Relaxed structures: SeOF2

Hydrostatic pressure was applied to SeOF2. The atoms and the lattice relaxed at each pressure.

SeOF2 (P21/m), relaxed in vdW-DF3-opt1 (Quantum ESPRESSO):
{"group": "P2_1/m", "cell": {"a": 4.011, "b": 7.176, "c": 4.503, "beta": 109.27}, "sites": [["F", "4f", 0.3225, 0.5735, 0.186], ["O", "2e", 0.0522, 0.75, 0.5683], ["Se", "2e", 0.0092, 0.75, 0.2017]]}

SeOF2 (P21/m), relaxed in PBEsol+D3 (SIESTA) (doubtful: it relaxed to a cell whose proportions differ from the given one's by over 8%):
{"group": "P2_1/m", "cell": {"a": 3.876, "b": 6.949, "c": 4.58, "beta": 110.8}, "sites": [["F", "4f", 0.3345, 0.5651, 0.1879], ["O", "2e", 0.0638, 0.75, 0.5783], ["Se", "2e", 0.0063, 0.25, 0.7933]]}

SeOF2 (P21/m), at 1 GPa, relaxed in HSE06+D3 (VASP):
{"group": "P2_1/m", "cell": {"a": 4.053, "b": 7.28, "c": 4.482, "beta": 109.36}, "sites": [["F", "4f", 0.3196, 0.5792, 0.1925], ["O", "2e", 0.0585, 0.75, 0.5699], ["Se", "2e", 0.0196, 0.75, 0.2073]]}

SeOF2 (P21/m), at 1 GPa, relaxed in rVV10 (our DFT code):
{"group": "P2_1/m", "cell": {"a": 3.944, "b": 7.026, "c": 4.547, "beta": 110.04}, "sites": [["F", "4f", 0.3315, 0.5676, 0.192], ["O", "2e", 0.0655, 0.75, 0.58], ["Se", "2e", 0.0091, 0.75, 0.2121]]}

SeOF2 (P21/m), at 1 GPa, relaxed in r2SCAN+D3(BJ) (our DFT code):
{"group": "P2_1/m", "cell": {"a": 3.963, "b": 7.05, "c": 4.496, "beta": 110.36}, "sites": [["F", "4f", 0.327, 0.5735, 0.1947], ["O", "2e", 0.0734, 0.75, 0.5796], ["Se", "2e", 0.0181, 0.75, 0.2131]]}

SeOF2 (P21/m), at 1 GPa, relaxed in PBEsol+D3 (SIESTA) (doubtful: it relaxed to a cell whose proportions differ from the given one's by over 8%):
{"group": "P2_1/m", "cell": {"a": 3.804, "b": 6.808, "c": 4.552, "beta": 111.63}, "sites": [["F", "4f", 0.3394, 0.5621, 0.192], ["O", "2e", 0.0726, 0.75, 0.5878], ["Se", "2e", 0.0107, 0.25, 0.7889]]}

SeOF2 (P21/m), at 2 GPa, relaxed in HSE06+D3 (VASP):
{"group": "P2_1/m", "cell": {"a": 3.971, "b": 7.111, "c": 4.449, "beta": 109.98}, "sites": [["F", "4f", 0.3248, 0.5756, 0.1945], ["O", "2e", 0.0653, 0.75, 0.5769], ["Se", "2e", 0.0176, 0.75, 0.2096]]}

SeOF2 (P21/m), at 2 GPa, relaxed in rVV10 (our DFT code):
{"group": "P2_1/m", "cell": {"a": 3.885, "b": 6.901, "c": 4.525, "beta": 110.62}, "sites": [["F", "4f", 0.3357, 0.5649, 0.1951], ["O", "2e", 0.0723, 0.75, 0.5872], ["Se", "2e", 0.0071, 0.75, 0.2155]]}

SeOF2 (P21/m), at 2 GPa, relaxed in r2SCAN+D3(BJ) (our DFT code):
{"group": "P2_1/m", "cell": {"a": 3.899, "b": 6.908, "c": 4.469, "beta": 110.68}, "sites": [["F", "4f", 0.3312, 0.5703, 0.1976], ["O", "2e", 0.0787, 0.75, 0.587], ["Se", "2e", 0.0166, 0.75, 0.2169]]}

SeOF2 (P21/m), at 2 GPa, relaxed in PBEsol+D3 (SIESTA):
{"group": "P2_1/m", "cell": {"a": 3.759, "b": 6.717, "c": 4.514, "beta": 111.88}, "sites": [["F", "4f", 0.3423, 0.5602, 0.1938], ["O", "2e", 0.0739, 0.75, 0.5926], ["Se", "2e", 0.0151, 0.25, 0.7883]]}

SeOF2 (P21/m), at 3 GPa, relaxed in HSE06+D3 (VASP):
{"group": "P2_1/m", "cell": {"a": 3.909, "b": 6.996, "c": 4.42, "beta": 110.42}, "sites": [["F", "4f", 0.3283, 0.5732, 0.196], ["O", "2e", 0.0695, 0.75, 0.582], ["Se", "2e", 0.0153, 0.75, 0.2107]]}

SeOF2 (P21/m), at 3 GPa, relaxed in rVV10 (our DFT code):
{"group": "P2_1/m", "cell": {"a": 3.839, "b": 6.802, "c": 4.505, "beta": 110.91}, "sites": [["F", "4f", 0.3384, 0.5628, 0.1971], ["O", "2e", 0.0761, 0.75, 0.5925], ["Se", "2e", 0.0047, 0.75, 0.2179]]}

SeOF2 (P21/m), at 3 GPa, relaxed in r2SCAN+D3(BJ) (our DFT code):
{"group": "P2_1/m", "cell": {"a": 3.85, "b": 6.805, "c": 4.443, "beta": 110.92}, "sites": [["F", "4f", 0.3341, 0.568, 0.1995], ["O", "2e", 0.0818, 0.75, 0.5922], ["Se", "2e", 0.0148, 0.75, 0.2191]]}

SeOF2 (P21/m), at 3 GPa, relaxed in PBEsol+D3 (SIESTA):
{"group": "P2_1/m", "cell": {"a": 3.715, "b": 6.642, "c": 4.487, "beta": 112.16}, "sites": [["F", "4f", 0.3446, 0.5587, 0.196], ["O", "2e", 0.0756, 0.75, 0.5976], ["Se", "2e", 0.0204, 0.25, 0.7869]]}

SeOF2 (P21/m), at 4 GPa, relaxed in HSE06+D3 (VASP):
{"group": "P2_1/m", "cell": {"a": 3.859, "b": 6.904, "c": 4.393, "beta": 110.69}, "sites": [["F", "4f", 0.3309, 0.5713, 0.1972], ["O", "2e", 0.0717, 0.75, 0.586], ["Se", "2e", 0.0128, 0.75, 0.2115]]}

SeOF2 (P21/m), at 4 GPa, relaxed in rVV10 (our DFT code):
{"group": "P2_1/m", "cell": {"a": 3.801, "b": 6.724, "c": 4.484, "beta": 111.15}, "sites": [["F", "4f", 0.3404, 0.5612, 0.1985], ["O", "2e", 0.0785, 0.75, 0.5965], ["Se", "2e", 0.0021, 0.75, 0.2193]]}

SeOF2 (P21/m), at 4 GPa, relaxed in r2SCAN+D3(BJ) (our DFT code):
{"group": "P2_1/m", "cell": {"a": 3.811, "b": 6.723, "c": 4.42, "beta": 111.09}, "sites": [["F", "4f", 0.3362, 0.5662, 0.2008], ["O", "2e", 0.0838, 0.75, 0.5963], ["Se", "2e", 0.0129, 0.75, 0.2205]]}

SeOF2 (P21/m), at 4 GPa, relaxed in vdW-DF3-opt1 (Quantum ESPRESSO):
{"group": "P2_1/m", "cell": {"a": 3.764, "b": 6.687, "c": 4.416, "beta": 111.26}, "sites": [["F", "4f", 0.3392, 0.5628, 0.1979], ["O", "2e", 0.0774, 0.75, 0.5966], ["Se", "2e", 0, 0.25, 0.7848]]}

SeOF2 (P21/m), at 4 GPa, relaxed in PBEsol+D3 (SIESTA):
{"group": "P2_1/m", "cell": {"a": 3.684, "b": 6.593, "c": 4.457, "beta": 112.29}, "sites": [["F", "4f", 0.3456, 0.5577, 0.1967], ["O", "2e", 0.0764, 0.75, 0.6011], ["Se", "2e", 0.0243, 0.25, 0.7866]]}
